Relaxed structures: CoCuSi4

In CoCuSi4, one Cu atom in 4 was replaced by Pd or Ag. All runs used one cell of 24 atoms, in which the atoms and the lattice relaxed.

CoCuSi4 (R-3m), relaxed in PBE:
{"group": "R-3m", "cell": {"a": 3.883, "c": 18.988}, "sites": [["Co", "3b", 0, 0, 0.5], ["Cu", "3a", 0, 0, 0], ["Si", "6c", 0, 0, 0.1299], ["Si", "6c", 0, 0, 0.3794]]}

Pd substituting for Cu in CoCuSi4 (R-3m), 1 in 4, relaxed in PBE:
{"group": "R-3m", "cell": {"a": 7.774, "c": 19.17}, "sites": [["Co", "3b", 0, 0, 0.5], ["Co", "9d", 0, 0.5, 0.5], ["Cu", "9e", 0, 0.5, 0], ["Pd", "3a", 0, 0, 0], ["Si", "6c", 0, 0, 0.1308], ["Si", "6c", 0, 0, 0.3795], ["Si", "18h", 0.0008, 0.5004, 0.8702], ["Si", "18h", 0.0063, 0.5031, 0.3808]]}

Ag substituting for Cu in CoCuSi4 (R-3m), 1 in 4, relaxed in PBE:
24
Lattice="0.0009 4.5598 6.5624 -3.8674 2.1979 -6.5072 -3.8691 -2.1999 6.5076" pbc="T T T"
Si -3.883 2.336 -3.928
Co -3.881 4.517 -2.954
Si -2.029 1.152 -1.152
Si -5.737 1.152 -1.149
Si -3.881 4.447 -0.686
Cu -3.882 0.122 -0.043
Cu -5.842 3.209 0.09
Cu -1.92 3.207 0.089
Si -3.882 2.258 1.122
Si -3.883 0.105 2.482
Si -5.821 3.378 2.637
Si -1.944 3.379 2.637
Co -3.883 2.313 3.46
Si -3.881 4.585 3.965
Si -5.804 1.109 4.057
Si -1.96 1.112 4.057
Si -3.884 2.331 5.759
Ag -3.884 -2.025 6.489
Si -5.749 3.323 7.355
Si -2.013 3.324 7.357
Si -3.881 0.143 7.763
Co -5.817 3.464 9.621
Co -1.948 3.465 9.624
Si -3.883 2.409 10.459
